Relaxed structures: NbTe4

Films of NbTe4 with (100) faces were cut to different thicknesses. Each has the bulk's composition, and bare surfaces. The in-plane lattice was held at the bulk's, and all atoms relaxed.

NbTe4 (P4/mcc), relaxed in BEEF-vdW (VASP):
{"group": "P4/mcc", "cell": {"a": 6.656, "c": 6.938}, "sites": [["Nb", "2a", 0, 0, 0.25], ["Te", "8m", 0.1412, 0.3224, 0]]}

NbTe4 (P4/mcc), relaxed in r2SCAN+SOC (our DFT code):
{"group": "P4/mcc", "cell": {"a": 6.619, "c": 6.925}, "sites": [["Nb", "2a", 0, 0, 0.25], ["Te", "8m", 0.139, 0.3229, 0]]}

NbTe4 (P4/mcc), relaxed in HSE06 (our DFT code):
{"group": "P4/mcc", "cell": {"a": 6.549, "c": 6.858}, "sites": [["Nb", "2a", 0, 0, 0.25], ["Te", "8m", 0.1394, 0.3243, 0]]}

NbTe4 (P4/mcc), relaxed in HISS+SOC (our DFT code):
{"group": "P4/mcc", "cell": {"a": 6.543, "c": 6.827}, "sites": [["Nb", "2a", 0, 0, 0.25], ["Te", "8m", 0.1385, 0.3249, 0]]}

NbTe4 (P4/mcc), relaxed in AM05 (SIESTA):
{"group": "P4/mcc", "cell": {"a": 6.582, "c": 6.846}, "sites": [["Nb", "2a", 0, 0, 0.25], ["Te", "8m", 0.1441, 0.3233, 0]]}

The (100) surface of NbTe4 (P4/mcc), 6.5 Å film, relaxed in r2SCAN (our DFT code):
10
Lattice="6.6008 0 0 0 6.9429 0 0 0 17.224" pbc="T T F"
Te 5.988 0 6.447
Te 0.613 3.471 6.447
Te 2.061 0 7.487
Te 4.54 3.471 7.487
Nb 0 1.736 8.612
Nb 0 5.207 8.612
Te 4.54 0 9.737
Te 2.061 3.471 9.737
Te 0.613 0 10.777
Te 5.988 3.471 10.777

The (100) surface of NbTe4 (P4/mcc), 6.5 Å film, relaxed in PBEsol (our DFT code):
10
Lattice="6.489 0 0 0 6.7923 0 0 0 17.224" pbc="T T F"
Te 5.792 0 6.461
Te 0.697 3.396 6.461
Te 2.091 0 7.543
Te 4.398 3.396 7.543
Nb 0 1.698 8.612
Nb 0 5.094 8.612
Te 4.398 0 9.681
Te 2.091 3.396 9.681
Te 0.697 0 10.763
Te 5.792 3.396 10.763

The (100) surface of NbTe4 (P4/mcc), 6.5 Å film, relaxed in BEEF-vdW (VASP):
10
Lattice="6.6568 0 0 0 6.9387 0 0 0 17.224" pbc="T T F"
Te 6.02 0 6.429
Te 0.636 3.469 6.429
Te 2.068 0 7.469
Te 4.589 3.469 7.469
Nb 0 1.735 8.612
Nb 0 5.204 8.612
Te 4.589 0 9.755
Te 2.068 3.469 9.755
Te 0.636 0 10.795
Te 6.02 3.469 10.795

The (100) surface of NbTe4 (P4/mcc), 6.5 Å film, relaxed in r2SCAN+SOC (our DFT code):
10
Lattice="6.6205 0 0 0 6.9247 0 0 0 17.224" pbc="T T F"
Te 6.002 0 6.439
Te 0.618 3.462 6.439
Te 2.067 0 7.495
Te 4.553 3.462 7.495
Nb 0 1.731 8.612
Nb 0 5.194 8.612
Te 4.553 0 9.729
Te 2.067 3.462 9.729
Te 0.618 0 10.785
Te 6.002 3.462 10.785

The (100) surface of NbTe4 (P4/mcc), 6.5 Å film, relaxed in HSE06 (VASP) (doubtful: the k-mesh, or the interpolation on it, may be too coarse):
10
Lattice="6.5393 0 0 0 6.8445 0 0 0 17.224" pbc="T T F"
Te 5.975 0 6.402
Te 0.564 3.422 6.402
Te 1.95 0 7.394
Te 4.589 3.422 7.394
Nb 0 1.711 8.612
Nb 0 5.133 8.612
Te 4.589 0 9.83
Te 1.95 3.422 9.83
Te 0.564 0 10.822
Te 5.975 3.422 10.822

The (100) surface of NbTe4 (P4/mcc), 6.5 Å film, relaxed in AM05 (SIESTA):
10
Lattice="6.5809 0 0 0 6.8462 0 0 0 17.224" pbc="T T F"
Te 5.881 0 6.434
Te 0.699 3.423 6.434
Te 2.11 0 7.534
Te 4.47 3.423 7.534
Nb 0 1.712 8.612
Nb 0 5.135 8.612
Te 4.47 0 9.69
Te 2.11 3.423 9.69
Te 0.699 0 10.79
Te 5.881 3.423 10.79

The (100) surface of NbTe4 (P4/mcc), 13.0 Å film, relaxed in r2SCAN (our DFT code):
20
Lattice="6.6008 0 0 0 6.9429 0 0 0 23.7131" pbc="T T F"
Te 5.963 0 6.477
Te 0.638 3.471 6.477
Te 2.08 0 7.565
Te 4.521 3.471 7.565
Nb 0 1.736 8.661
Nb 0 5.207 8.661
Te 4.433 0 9.537
Te 2.168 3.471 9.537
Te 0.978 0 10.779
Te 5.623 3.471 10.779
Te 5.623 0 12.934
Te 0.978 3.471 12.934
Te 2.168 0 14.176
Te 4.433 3.471 14.176
Nb 0 1.736 15.053
Nb 0 5.207 15.053
Te 4.521 0 16.148
Te 2.08 3.471 16.148
Te 0.638 0 17.237
Te 5.963 3.471 17.237

The (100) surface of NbTe4 (P4/mcc), 13.0 Å film, relaxed in PBEsol (our DFT code):
20
Lattice="6.489 0 0 0 6.7923 0 0 0 23.7131" pbc="T T F"
Te 5.861 0 6.438
Te 0.628 3.396 6.438
Te 2.112 0 7.595
Te 4.377 3.396 7.595
Nb 0 1.698 8.641
Nb 0 5.094 8.641
Te 4.352 0 9.587
Te 2.137 3.396 9.587
Te 0.978 0 10.747
Te 5.511 3.396 10.747
Te 5.511 0 12.966
Te 0.978 3.396 12.966
Te 2.137 0 14.126
Te 4.352 3.396 14.126
Nb 0 1.698 15.072
Nb 0 5.094 15.072
Te 4.377 0 16.118
Te 2.112 3.396 16.118
Te 0.628 0 17.275
Te 5.861 3.396 17.275

The (100) surface of NbTe4 (P4/mcc), 13.0 Å film, relaxed in BEEF-vdW (VASP):
20
Lattice="6.6568 0 0 0 6.9387 0 0 0 23.7131" pbc="T T F"
Te 6.027 0 6.375
Te 0.63 3.469 6.375
Te 2.124 0 7.523
Te 4.532 3.469 7.523
Nb 0 1.735 8.59
Nb 0 5.204 8.59
Te 4.481 0 9.532
Te 2.176 3.469 9.532
Te 0.981 0 10.734
Te 5.676 3.469 10.734
Te 5.676 0 12.979
Te 0.981 3.469 12.979
Te 2.176 0 14.181
Te 4.481 3.469 14.181
Nb 0 1.735 15.123
Nb 0 5.204 15.123
Te 4.532 0 16.19
Te 2.124 3.469 16.19
Te 0.63 0 17.338
Te 6.027 3.469 17.338

The (100) surface of NbTe4 (P4/mcc), 13.0 Å film, relaxed in r2SCAN+SOC (our DFT code):
20
Lattice="6.6205 0 0 0 6.9247 0 0 0 23.7131" pbc="T T F"
Te 5.996 0 6.424
Te 0.624 3.462 6.424
Te 2.099 0 7.549
Te 4.522 3.462 7.549
Nb 0 1.731 8.623
Nb 0 5.194 8.623
Te 4.454 0 9.522
Te 2.166 3.462 9.522
Te 0.973 0 10.751
Te 5.648 3.462 10.751
Te 5.648 0 12.962
Te 0.973 3.462 12.962
Te 2.166 0 14.191
Te 4.454 3.462 14.191
Nb 0 1.731 15.09
Nb 0 5.194 15.09
Te 4.522 0 16.164
Te 2.099 3.462 16.164
Te 0.624 0 17.289
Te 5.996 3.462 17.289

The (100) surface of NbTe4 (P4/mcc), 13.0 Å film, relaxed in HISS+SOC (our DFT code):
20
Lattice="6.5397 0 0 0 6.827 0 0 0 23.7131" pbc="T T F"
Te 5.913 0 6.524
Te 0.627 3.414 6.524
Te 2.059 0 7.601
Te 4.481 3.414 7.601
Nb 0 1.707 8.694
Nb 0 5.12 8.694
Te 4.383 0 9.552
Te 2.157 3.414 9.552
Te 0.973 0 10.815
Te 5.567 3.414 10.815
Te 5.567 0 12.898
Te 0.973 3.414 12.898
Te 2.157 0 14.161
Te 4.383 3.414 14.161
Nb 0 1.707 15.019
Nb 0 5.12 15.019
Te 4.481 0 16.112
Te 2.059 3.414 16.112
Te 0.627 0 17.189
Te 5.913 3.414 17.189

The (100) surface of NbTe4 (P4/mcc), 13.0 Å film, relaxed in HSE06 (VASP):
20
Lattice="6.5393 0 0 0 6.8445 0 0 0 23.7131" pbc="T T F"
Te 5.884 0 6.573
Te 0.656 3.422 6.573
Te 2.042 0 7.613
Te 4.497 3.422 7.613
Nb 0 1.711 8.733
Nb 0 5.133 8.733
Te 4.375 0 9.567
Te 2.164 3.422 9.567
Te 0.992 0 10.84
Te 5.548 3.422 10.84
Te 5.548 0 12.873
Te 0.992 3.422 12.873
Te 2.164 0 14.146
Te 4.375 3.422 14.146
Nb 0 1.711 14.98
Nb 0 5.133 14.98
Te 4.497 0 16.1
Te 2.042 3.422 16.1
Te 0.656 0 17.14
Te 5.884 3.422 17.14

The (100) surface of NbTe4 (P4/mcc), 13.0 Å film, relaxed in AM05 (SIESTA):
20
Lattice="6.5809 0 0 0 6.8462 0 0 0 23.7131" pbc="T T F"
Te 5.957 0 6.375
Te 0.624 3.423 6.375
Te 2.137 0 7.551
Te 4.444 3.423 7.551
Nb 0 1.712 8.601
Nb 0 5.135 8.601
Te 4.428 0 9.559
Te 2.152 3.423 9.559
Te 0.989 0 10.724
Te 5.592 3.423 10.724
Te 5.592 0 12.989
Te 0.989 3.423 12.989
Te 2.152 0 14.154
Te 4.428 3.423 14.154
Nb 0 1.712 15.112
Nb 0 5.135 15.112
Te 4.444 0 16.162
Te 2.137 3.423 16.162
Te 0.624 0 17.338
Te 5.957 3.423 17.338

The (100) surface of NbTe4 (P4/mcc), 19.5 Å film, relaxed in r2SCAN (our DFT code):
30
Lattice="6.6008 0 0 0 6.9429 0 0 0 30.2022" pbc="T T F"
Te 5.994 0 6.416
Te 0.607 3.471 6.416
Te 2.082 0 7.506
Te 4.519 3.471 7.506
Nb 0 1.736 8.6
Nb 0 5.207 8.6
Te 4.443 0 9.495
Te 2.158 3.471 9.495
Te 1.007 0 10.705
Te 5.594 3.471 10.705
Te 5.703 0 12.938
Te 0.898 3.471 12.938
Te 2.13 0 14.187
Te 4.471 3.471 14.187
Nb 0 1.736 15.101
Nb 0 5.207 15.101
Te 4.471 0 16.015
Te 2.13 3.471 16.015
Te 0.898 0 17.265
Te 5.703 3.471 17.265
Te 5.594 0 19.498
Te 1.007 3.471 19.498
Te 2.158 0 20.708
Te 4.443 3.471 20.708
Nb 0 1.736 21.602
Nb 0 5.207 21.602
Te 4.519 0 22.696
Te 2.082 3.471 22.696
Te 0.607 0 23.786
Te 5.994 3.471 23.786

The (100) surface of NbTe4 (P4/mcc), 19.5 Å film, relaxed in PBEsol (our DFT code):
30
Lattice="6.489 0 0 0 6.7923 0 0 0 30.2022" pbc="T T F"
Te 5.841 0 6.489
Te 0.648 3.396 6.489
Te 2.093 0 7.611
Te 4.396 3.396 7.611
Nb 0 1.698 8.676
Nb 0 5.094 8.676
Te 4.354 0 9.604
Te 2.135 3.396 9.604
Te 1.012 0 10.766
Te 5.477 3.396 10.766
Te 5.567 0 12.975
Te 0.922 3.396 12.975
Te 2.115 0 14.165
Te 4.374 3.396 14.165
Nb 0 1.698 15.101
Nb 0 5.094 15.101
Te 4.374 0 16.037
Te 2.115 3.396 16.037
Te 0.922 0 17.228
Te 5.567 3.396 17.228
Te 5.477 0 19.437
Te 1.012 3.396 19.437
Te 2.135 0 20.598
Te 4.354 3.396 20.598
Nb 0 1.698 21.526
Nb 0 5.094 21.526
Te 4.396 0 22.591
Te 2.093 3.396 22.591
Te 0.648 0 23.713
Te 5.841 3.396 23.713

The (100) surface of NbTe4 (P4/mcc), 19.5 Å film, relaxed in BEEF-vdW (VASP):
30
Lattice="6.6568 0 0 0 6.9387 0 0 0 30.2022" pbc="T T F"
Te 6.036 0 6.291
Te 0.621 3.469 6.291
Te 2.114 0 7.434
Te 4.543 3.469 7.434
Nb 0 1.735 8.511
Nb 0 5.204 8.511
Te 4.491 0 9.447
Te 2.166 3.469 9.447
Te 1.018 0 10.638
Te 5.639 3.469 10.638
Te 5.742 0 12.933
Te 0.915 3.469 12.933
Te 2.149 0 14.166
Te 4.508 3.469 14.166
Nb 0 1.735 15.101
Nb 0 5.204 15.101
Te 4.508 0 16.036
Te 2.149 3.469 16.036
Te 0.915 0 17.269
Te 5.742 3.469 17.269
Te 5.639 0 19.564
Te 1.018 3.469 19.564
Te 2.166 0 20.755
Te 4.491 3.469 20.755
Nb 0 1.735 21.691
Nb 0 5.204 21.691
Te 4.543 0 22.769
Te 2.114 3.469 22.769
Te 0.621 0 23.911
Te 6.036 3.469 23.911

The (100) surface of NbTe4 (P4/mcc), 19.5 Å film, relaxed in r2SCAN+SOC (our DFT code):
30
Lattice="6.6205 0 0 0 6.9247 0 0 0 30.2022" pbc="T T F"
Te 6.018 0 6.355
Te 0.603 3.462 6.355
Te 2.102 0 7.486
Te 4.519 3.462 7.486
Nb 0 1.731 8.557
Nb 0 5.194 8.557
Te 4.465 0 9.469
Te 2.156 3.462 9.469
Te 1.001 0 10.669
Te 5.619 3.462 10.669
Te 5.725 0 12.941
Te 0.896 3.462 12.941
Te 2.139 0 14.184
Te 4.481 3.462 14.184
Nb 0 1.731 15.101
Nb 0 5.194 15.101
Te 4.481 0 16.018
Te 2.139 3.462 16.018
Te 0.896 0 17.261
Te 5.725 3.462 17.261
Te 5.619 0 19.534
Te 1.001 3.462 19.534
Te 2.156 0 20.733
Te 4.465 3.462 20.733
Nb 0 1.731 21.645
Nb 0 5.194 21.645
Te 4.519 0 22.717
Te 2.102 3.462 22.717
Te 0.603 0 23.847
Te 6.018 3.462 23.847

The (100) surface of NbTe4 (P4/mcc), 19.5 Å film, relaxed in HSE06 (our DFT code):
30
Lattice="6.5482 0 0 0 6.8552 0 0 0 30.2022" pbc="T T F"
Te 5.957 0 6.472
Te 0.591 3.428 6.472
Te 2.08 0 7.585
Te 4.468 3.428 7.585
Nb 0 1.714 8.659
Nb 0 5.141 8.659
Te 4.41 0 9.561
Te 2.139 3.428 9.561
Te 1.015 0 10.746
Te 5.533 3.428 10.746
Te 5.663 0 12.941
Te 0.885 3.428 12.941
Te 2.115 0 14.193
Te 4.433 3.428 14.193
Nb 0 1.714 15.101
Nb 0 5.141 15.101
Te 4.433 0 16.01
Te 2.115 3.428 16.01
Te 0.885 0 17.261
Te 5.663 3.428 17.261
Te 5.533 0 19.456
Te 1.015 3.428 19.456
Te 2.139 0 20.641
Te 4.41 3.428 20.641
Nb 0 1.714 21.543
Nb 0 5.141 21.543
Te 4.468 0 22.617
Te 2.08 3.428 22.617
Te 0.591 0 23.73
Te 5.957 3.428 23.73

The (100) surface of NbTe4 (P4/mcc), 19.5 Å film, relaxed in HISS+SOC (our DFT code):
30
Lattice="6.5397 0 0 0 6.827 0 0 0 30.2022" pbc="T T F"
Te 5.962 0 6.436
Te 0.577 3.414 6.436
Te 2.094 0 7.588
Te 4.445 3.414 7.588
Nb 0 1.707 8.636
Nb 0 5.12 8.636
Te 4.407 0 9.545
Te 2.132 3.414 9.545
Te 0.993 0 10.74
Te 5.546 3.414 10.74
Te 5.659 0 12.95
Te 0.881 3.414 12.95
Te 2.13 0 14.196
Te 4.41 3.414 14.196
Nb 0 1.707 15.101
Nb 0 5.12 15.101
Te 4.41 0 16.007
Te 2.13 3.414 16.007
Te 0.881 0 17.252
Te 5.659 3.414 17.252
Te 5.546 0 19.462
Te 0.993 3.414 19.462
Te 2.132 0 20.658
Te 4.407 3.414 20.658
Nb 0 1.707 21.566
Nb 0 5.12 21.566
Te 4.445 0 22.614
Te 2.094 3.414 22.614
Te 0.577 0 23.766
Te 5.962 3.414 23.766

The (100) surface of NbTe4 (P4/mcc), 19.5 Å film, relaxed in AM05 (SIESTA):
30
Lattice="6.5809 0 0 0 6.8462 0 0 0 30.2022" pbc="T T F"
Te 5.942 0 6.362
Te 0.639 3.423 6.362
Te 2.121 0 7.512
Te 4.46 3.423 7.512
Nb 0 1.712 8.578
Nb 0 5.135 8.578
Te 4.433 0 9.526
Te 2.148 3.423 9.526
Te 1.023 0 10.685
Te 5.558 3.423 10.685
Te 5.656 0 12.956
Te 0.925 3.423 12.956
Te 2.131 0 14.158
Te 4.45 3.423 14.158
Nb 0 1.712 15.101
Nb 0 5.135 15.101
Te 4.45 0 16.044
Te 2.131 3.423 16.044
Te 0.925 0 17.246
Te 5.656 3.423 17.246
Te 5.558 0 19.518
Te 1.023 3.423 19.518
Te 2.148 0 20.676
Te 4.433 3.423 20.676
Nb 0 1.712 21.624
Nb 0 5.135 21.624
Te 4.46 0 22.69
Te 2.121 3.423 22.69
Te 0.639 0 23.841
Te 5.942 3.423 23.841
